Relaxed structures: Hf2SnS2Se4

In Hf2SnS2Se4, one Se atom in 16 (site 2 of 4) was replaced by P or As. All runs used one cell of 36 atoms, in which the atoms and the lattice relaxed.

Hf2SnS2Se4 (P3m1), relaxed in r2SCAN+D3(BJ) (our DFT code):
{"group": "P3m1", "cell": {"a": 3.731, "c": 18.337}, "sites": [["Hf", "1a", 0, 0, 0.3367], ["Hf", "1a", 0, 0, 0.6635], ["S", "1b", "1/3", "2/3", 0.0852], ["S", "1b", "1/3", "2/3", 0.4113], ["Se", "1b", "1/3", "2/3", 0.749], ["Se", "1c", "2/3", "1/3", 0.2503], ["Se", "1c", "2/3", "1/3", 0.5783], ["Se", "1c", "2/3", "1/3", 0.9193], ["Sn", "1a", 0, 0, 0.0064]]}

Hf2SnS2Se4 (P3m1), relaxed in rVV10 (our DFT code):
{"group": "P3m1", "cell": {"a": 3.789, "c": 18.22}, "sites": [["Hf", "1a", 0, 0, 0.3366], ["Hf", "1a", 0, 0, 0.6632], ["S", "1b", "1/3", "2/3", 0.5879], ["S", "1b", "1/3", "2/3", 0.9115], ["Se", "1b", "1/3", "2/3", 0.2491], ["Se", "1c", "2/3", "1/3", 0.0832], ["Se", "1c", "2/3", "1/3", 0.4236], ["Se", "1c", "2/3", "1/3", 0.7518], ["Sn", "1a", 0, 0, 0.993]]}

Hf2SnS2Se4 (P3m1), relaxed in r2SCAN+D3(BJ)-ATM (our DFT code):
{"group": "P3m1", "cell": {"a": 3.735, "c": 18.47}, "sites": [["Hf", "1a", 0, 0, 0.3368], ["Hf", "1a", 0, 0, 0.6635], ["S", "1b", "1/3", "2/3", 0.0845], ["S", "1b", "1/3", "2/3", 0.4108], ["Se", "1b", "1/3", "2/3", 0.7483], ["Se", "1c", "2/3", "1/3", 0.251], ["Se", "1c", "2/3", "1/3", 0.5789], ["Se", "1c", "2/3", "1/3", 0.9199], ["Sn", "1a", 0, 0, 0.0063]]}

Hf2SnS2Se4 (P3m1), relaxed in SCAN+rVV10 (VASP):
{"group": "P3m1", "cell": {"a": 3.721, "c": 18.36}, "sites": [["Hf", "1a", 0, 0, 0.3371], ["Hf", "1a", 0, 0, 0.6623], ["S", "1c", "2/3", "1/3", 0.0865], ["S", "1c", "2/3", "1/3", 0.4109], ["Se", "1b", "1/3", "2/3", 0.2511], ["Se", "1b", "1/3", "2/3", 0.5775], ["Se", "1b", "1/3", "2/3", 0.92], ["Se", "1c", "2/3", "1/3", 0.7473], ["Sn", "1a", 0, 0, 0.0074]]}

Hf2SnS2Se4 (P3m1), relaxed in HSE06+D3(BJ) (our DFT code):
{"group": "P3m1", "cell": {"a": 3.687, "c": 17.678}, "sites": [["Hf", "1a", 0, 0, 0.3356], ["Hf", "1a", 0, 0, 0.6637], ["S", "1b", "1/3", "2/3", 0.5856], ["S", "1b", "1/3", "2/3", 0.9126], ["Se", "1b", "1/3", "2/3", 0.2462], ["Se", "1c", "2/3", "1/3", 0.0837], ["Se", "1c", "2/3", "1/3", 0.4248], ["Se", "1c", "2/3", "1/3", 0.754], ["Sn", "1a", 0, 0, 0.9938]]}

P substituting for Se (site 2 of 4) in Hf2SnS2Se4 (P3m1), 1 in 16, spin-polarized, relaxed in r2SCAN+D3(BJ) (our DFT code):
{"group": "P3m1", "cell": {"a": 7.452, "c": 18.18}, "sites": [["Hf", "1c", "2/3", "1/3", 0.337], ["Hf", "1c", "2/3", "1/3", 0.6616], ["Hf", "3d", 0.1633, 0.3266, 0.338], ["Hf", "3d", 0.1666, 0.3332, 0.6622], ["P", "1a", 0, 0, 0.4158], ["S", "1b", "1/3", "2/3", 0.5872], ["S", "1b", "1/3", "2/3", 0.9152], ["S", "3d", 0.3324, 0.1662, 0.5867], ["S", "3d", 0.3332, 0.1666, 0.9151], ["Se", "1a", 0, 0, 0.0826], ["Se", "1a", 0, 0, 0.7496], ["Se", "1b", "1/3", "2/3", 0.2517], ["Se", "3d", 0.3355, 0.1678, 0.2498], ["Se", "3d", 0.5001, 0.0001, 0.0827], ["Se", "3d", 0.5003, 0.0006, 0.7493], ["Se", "3d", 0.5007, 0.0013, 0.4228], ["Sn", "1c", "2/3", "1/3", 0.9948], ["Sn", "3d", 0.1667, 0.3333, 0.9949]]}

P substituting for Se (site 2 of 4) in Hf2SnS2Se4 (P3m1), 1 in 16, spin-polarized, relaxed in rVV10 (our DFT code):
{"group": "P3m1", "cell": {"a": 7.567, "c": 18.077}, "sites": [["Hf", "1c", "2/3", "1/3", 0.337], ["Hf", "1c", "2/3", "1/3", 0.6618], ["Hf", "3d", 0.1625, 0.325, 0.3384], ["Hf", "3d", 0.1666, 0.3332, 0.6624], ["P", "1a", 0, 0, 0.4172], ["S", "1b", "1/3", "2/3", 0.5867], ["S", "1b", "1/3", "2/3", 0.9115], ["S", "3d", 0.3323, 0.1662, 0.5863], ["S", "3d", 0.3336, 0.1668, 0.9116], ["Se", "1a", 0, 0, 0.0848], ["Se", "1a", 0, 0, 0.7519], ["Se", "1b", "1/3", "2/3", 0.2502], ["Se", "3d", 0.0005, 0.5002, 0.085], ["Se", "3d", 0.3358, 0.1679, 0.2478], ["Se", "3d", 0.5003, 0.0006, 0.7516], ["Se", "3d", 0.5007, 0.0013, 0.4245], ["Sn", "1c", "2/3", "1/3", 0.9943], ["Sn", "3d", 0.1666, 0.3333, 0.9939]]}

P substituting for Se (site 2 of 4) in Hf2SnS2Se4 (P3m1), 1 in 16, spin-polarized, relaxed in r2SCAN+D3(BJ)-ATM (our DFT code):
{"group": "P3m1", "cell": {"a": 7.459, "c": 18.326}, "sites": [["Hf", "1c", "2/3", "1/3", 0.3373], ["Hf", "1c", "2/3", "1/3", 0.6615], ["Hf", "3d", 0.1634, 0.3268, 0.3382], ["Hf", "3d", 0.1666, 0.3332, 0.6621], ["P", "1a", 0, 0, 0.4153], ["S", "1b", "1/3", "2/3", 0.5876], ["S", "1b", "1/3", "2/3", 0.9157], ["S", "3d", 0.3325, 0.1662, 0.5872], ["S", "3d", 0.3334, 0.1667, 0.9157], ["Se", "1a", 0, 0, 0.0819], ["Se", "1a", 0, 0, 0.7488], ["Se", "1b", "1/3", "2/3", 0.2525], ["Se", "3d", 0.0002, 0.5001, 0.082], ["Se", "3d", 0.3356, 0.1678, 0.2507], ["Se", "3d", 0.5003, 0.0006, 0.7485], ["Se", "3d", 0.5006, 0.0013, 0.4224], ["Sn", "1c", "2/3", "1/3", 0.9949], ["Sn", "3d", 0.1666, 0.3333, 0.9947]]}

P substituting for Se (site 2 of 4) in Hf2SnS2Se4 (P3m1), 1 in 16, spin-polarized, relaxed in SCAN+rVV10 (VASP):
{"group": "P3m1", "cell": {"a": 7.431, "c": 18.205}, "sites": [["Hf", "1c", "2/3", "1/3", 0.3385], ["Hf", "1c", "2/3", "1/3", 0.6619], ["Hf", "3d", 0.1634, 0.3267, 0.339], ["Hf", "3d", 0.1666, 0.3332, 0.6622], ["P", "1a", 0, 0, 0.4161], ["S", "1b", "1/3", "2/3", 0.5879], ["S", "1b", "1/3", "2/3", 0.9136], ["S", "3d", 0.3326, 0.1663, 0.5875], ["S", "3d", 0.3332, 0.1666, 0.9135], ["Se", "1a", 0, 0, 0.0817], ["Se", "1a", 0, 0, 0.7492], ["Se", "1b", "1/3", "2/3", 0.2531], ["Se", "3d", 0.0001, 0.5, 0.0818], ["Se", "3d", 0.3359, 0.1679, 0.2515], ["Se", "3d", 0.5002, 0.0005, 0.7489], ["Se", "3d", 0.5005, 0.001, 0.4236], ["Sn", "1c", "2/3", "1/3", 0.9934], ["Sn", "3d", 0.1666, 0.3333, 0.9935]]}

As substituting for Se (site 2 of 4) in Hf2SnS2Se4 (P3m1), 1 in 16, spin-polarized, relaxed in r2SCAN+D3(BJ) (our DFT code):
{"group": "P3m1", "cell": {"a": 7.457, "c": 18.222}, "sites": [["As", "1a", 0, 0, 0.4222], ["Hf", "1c", "2/3", "1/3", 0.3367], ["Hf", "1c", "2/3", "1/3", 0.6617], ["Hf", "3d", 0.1652, 0.3304, 0.337], ["Hf", "3d", 0.1667, 0.3334, 0.6626], ["S", "1b", "1/3", "2/3", 0.5876], ["S", "1b", "1/3", "2/3", 0.915], ["S", "3d", 0.3323, 0.1661, 0.5872], ["S", "3d", 0.3333, 0.1667, 0.915], ["Se", "1a", 0, 0, 0.082], ["Se", "1a", 0, 0, 0.7496], ["Se", "1b", "1/3", "2/3", 0.2508], ["Se", "3d", 0.0001, 0.5, 0.0821], ["Se", "3d", 0.3347, 0.1674, 0.2501], ["Se", "3d", 0.5004, 0.0008, 0.7493], ["Se", "3d", 0.5006, 0.0012, 0.4223], ["Sn", "1c", "2/3", "1/3", 0.9944], ["Sn", "3d", 0.1666, 0.3333, 0.9944]]}

As substituting for Se (site 2 of 4) in Hf2SnS2Se4 (P3m1), 1 in 16, spin-polarized, relaxed in rVV10 (our DFT code):
{"group": "P3m1", "cell": {"a": 7.574, "c": 18.113}, "sites": [["As", "1a", 0, 0, 0.4244], ["Hf", "1c", "2/3", "1/3", 0.3365], ["Hf", "1c", "2/3", "1/3", 0.6618], ["Hf", "3d", 0.1646, 0.3293, 0.337], ["Hf", "3d", 0.1667, 0.3335, 0.6629], ["S", "1b", "1/3", "2/3", 0.5872], ["S", "1b", "1/3", "2/3", 0.9115], ["S", "3d", 0.3321, 0.166, 0.5868], ["S", "3d", 0.3334, 0.1667, 0.9116], ["Se", "1a", 0, 0, 0.0843], ["Se", "1a", 0, 0, 0.752], ["Se", "1b", "1/3", "2/3", 0.249], ["Se", "3d", 0.0004, 0.5002, 0.0845], ["Se", "3d", 0.335, 0.1675, 0.2478], ["Se", "3d", 0.5005, 0.0009, 0.7517], ["Se", "3d", 0.5006, 0.0012, 0.4238], ["Sn", "1c", "2/3", "1/3", 0.9939], ["Sn", "3d", 0.1666, 0.3333, 0.9936]]}

As substituting for Se (site 2 of 4) in Hf2SnS2Se4 (P3m1), 1 in 16, spin-polarized, relaxed in r2SCAN+D3(BJ)-ATM (our DFT code):
{"group": "P3m1", "cell": {"a": 7.466, "c": 18.351}, "sites": [["As", "1a", 0, 0, 0.4217], ["Hf", "1c", "2/3", "1/3", 0.3368], ["Hf", "1c", "2/3", "1/3", 0.6617], ["Hf", "3d", 0.1652, 0.3305, 0.3371], ["Hf", "3d", 0.1667, 0.3334, 0.6624], ["S", "1b", "1/3", "2/3", 0.5881], ["S", "1b", "1/3", "2/3", 0.9156], ["S", "3d", 0.3324, 0.1662, 0.5877], ["S", "3d", 0.3333, 0.1667, 0.9156], ["Se", "1a", 0, 0, 0.0814], ["Se", "1a", 0, 0, 0.7489], ["Se", "1b", "1/3", "2/3", 0.2515], ["Se", "3d", 0, 0.5, 0.0814], ["Se", "3d", 0.3347, 0.1674, 0.2508], ["Se", "3d", 0.5004, 0.0007, 0.7486], ["Se", "3d", 0.5006, 0.0012, 0.4218], ["Sn", "1c", "2/3", "1/3", 0.9944], ["Sn", "3d", 0.1666, 0.3333, 0.9944]]}
